Tetragonal LiZn2Tl from first principles

This crystal was built from LiPd2Tl (I4/mmm) by replacing Pd by Zn.

Method
The geometry is from PBE (GPAW, 550 eV cutoff) under symmetry constraints. Values from the machine-learned potential SevenNet-l3i5 follow a separate relaxation.

Computing times, on virtual CPUs of a shared server
Method | k-points | One run
PBE (GPAW) | 11×11×11 | 2.2 min on 2 CPUs
r2SCAN (GPAW) | 11×11×11 | 6.2 min on 2 CPUs
SevenNet-l3i5 | n/a | under 1 s on 1 CPU
One run is the wall time to compute the 4-atom cell from scratch, at fixed geometry with those k-points, plus any analysis of its bands, orbitals and charges, which differs between methods.

The density of states is a broadened average over interpolated bands, and can be 20% or more from the value at the Fermi level itself. The Fermi velocity is from interpolated bands, which at times puts it 10 to 20% too low.

Structure
{"space_group": "I4/mmm (No. 139)", "abc_angstrom": [4.165, 4.165, 8.56], "angles": [90, 90, 90], "sites": [["Li", "2b", 0, 0, 0.5], ["Zn", "4d", 0, 0.5, 0.25], ["Tl", "2a", 0, 0, 0]]}

Properties
Property | Method and value
Formation energy (eV/atom) | PBE gives −0.020, SevenNet-l3i5 gives −0.030
Volume per atom (Å³) | PBE gives 18.57, SevenNet-l3i5 gives 18.42
Density of states at E_F (states/eV per atom) | PBE gives 0.32
Mean Fermi velocity (10⁵ m/s) | PBE gives 11.0

It has no band gap in PBE.

Stability
At 0 K, SevenNet-l3i5 finds almost no stiffness against one strain.